Relaxed structures: CH3Cl

Hydrostatic pressure was applied to CH3Cl. The atoms and the lattice relaxed at each pressure.

CH3Cl (Cmc21), relaxed in rVV10 (VASP):
{"group": "Cmc2_1", "cell": {"a": 6.164, "b": 4.906, "c": 7.335}, "sites": [["C", "4a", 0, 0.1193, 0.4986], ["Cl", "4a", 0, 0.3748, 0.6768], ["H", "4a", 0, 0.0809, 0.0636], ["H", "8b", 0.1464, 0.1485, 0.417]]}

CH3Cl (Cmc21), relaxed in PBEsol+D3(BJ) (GPAW):
{"group": "Cmc2_1", "cell": {"a": 6.013, "b": 4.779, "c": 7.143}, "sites": [["C", "4a", 0, 0.1176, 0.4992], ["Cl", "4a", 0, 0.3772, 0.679], ["H", "4a", 0, 0.0894, 0.0661], ["H", "8b", 0.1508, 0.1463, 0.4143]]}

CH3Cl (Cmc21), at 1.5 GPa, relaxed in rVV10 (VASP):
{"group": "Cmc2_1", "cell": {"a": 5.957, "b": 4.763, "c": 7.141}, "sites": [["C", "4a", 0, 0.1159, 0.4983], ["Cl", "4a", 0, 0.3799, 0.6799], ["H", "4a", 0, 0.0894, 0.0658], ["H", "8b", 0.1515, 0.1455, 0.4145]]}

CH3Cl (Cmc21), at 3 GPa, relaxed in rVV10 (VASP):
{"group": "Cmc2_1", "cell": {"a": 5.83, "b": 4.677, "c": 7.009}, "sites": [["C", "4a", 0, 0.1136, 0.4981], ["Cl", "4a", 0, 0.383, 0.6819], ["H", "4a", 0, 0.0949, 0.0675], ["H", "8b", 0.1547, 0.1432, 0.4128]]}

CH3Cl (Cmc21), at 6 GPa, relaxed in rVV10 (VASP):
{"group": "Cmc2_1", "cell": {"a": 5.659, "b": 4.559, "c": 6.833}, "sites": [["C", "4a", 0, 0.1105, 0.4979], ["Cl", "4a", 0, 0.3871, 0.6846], ["H", "4a", 0, 0.1024, 0.0696], ["H", "8b", 0.1591, 0.1403, 0.4104]]}

CH3Cl (Cmc21), at 6 GPa, relaxed in PBEsol+D3(BJ) (GPAW):
{"group": "Cmc2_1", "cell": {"a": 5.534, "b": 4.458, "c": 6.66}, "sites": [["C", "4a", 0, 0.1098, 0.4985], ["Cl", "4a", 0, 0.3902, 0.6866], ["H", "4a", 0, 0.1095, 0.0725], ["H", "8b", 0.1638, 0.1389, 0.4077]]}
